Computed properties of Co2PdAl3 (P-3m1)

Co2PdAl3 was built from PdAl (Pm-3m) by replacing 66.7% of the Pd by Co in an ordered pattern.

Structure relaxed by r2SCAN in the program VASP. Relaxed separately: PBEsol (VASP) and vdW-DF2 (VASP).

Computing times, on virtual CPUs of a shared Intel Xeon server
Method | k-points | One run
r2SCAN (VASP) | 10×10×7 | not given
PBEsol (VASP) | 10×10×7 | not given
vdW-DF2 (VASP) | 10×10×7 | not given
r2SCAN+SOC (VASP) | 10×10×7 | not given
PBEsol+DMFT (w2dynamics) | 14×14×10 | 11 min on 8 CPUs
One run is the wall time to compute the 6-atom cell from scratch, at fixed geometry with those k-points, plus any analysis of its bands, orbitals and charges, which differs between methods. DMFT's k-points and times are for primitive cells, which can have fewer atoms, and one run covers its bands and all the iterations of its loop.

r2SCAN tends to overstate a metal's moments. vdW-DF2 is the second nonlocal van der Waals functional, made for molecules. Bulk Co2PdAl3 was computed with parallel spins. At its relaxed geometry under PBEsol, the lower of two antiparallel starts ends about 15 meV per magnetic atom higher, and no other order was tried. That test may not hold for r2SCAN, which finds much larger moments.

data_Co2PdAl3
_symmetry_space_group_name_H-M 'P-3m1'
_symmetry_Int_Tables_number 164
_cell_length_a 4.125
_cell_length_b 4.125
_cell_length_c 5.079
_cell_angle_alpha 90
_cell_angle_beta 90
_cell_angle_gamma 120
loop_
_atom_site_label
_atom_site_fract_x
_atom_site_fract_y
_atom_site_fract_z
Al1 0.3333 0.6667 0.1862
Al2 0 0 0.5
Pd1 0 0 0
Co1 0.6667 0.3333 0.3313

At 0 K, PBEsol finds no imaginary vibration at the zone centre. Its r2SCAN energy of mixing from PdAl and CoAl in the Pm-3m structure is +30 meV/atom.

Property | Method and value
Formation energy (eV/atom) | r2SCAN gives −0.652, PBEsol gives −0.656, vdW-DF2 gives −0.603
Spin moment per atom (μB) | r2SCAN gives 0.28, PBEsol gives 0.18, vdW-DF2 gives 0.22
Volume per atom (Å³) | r2SCAN gives 12.47, PBEsol gives 12.29, vdW-DF2 gives 13.34
Bulk modulus (GPa) | PBEsol gives 179

It has no band gap in r2SCAN, and the states at the Fermi level are mainly Co d. LDA in the program Quantum ESPRESSO disagrees on the spin moment per atom, giving 0.00 μB. Dynamical mean-field theory (PBEsol+DMFT in w2dynamics; U = 7.3 eV and J = 0.88 eV on Co d; U = 5.1 eV and J = 0.7 eV on Pd d) describes the paramagnet at 600 K. Such results depend on U and J. The paramagnet is a Fermi liquid. It has a mass enhancement of 1.7 and no large unscreened d moment.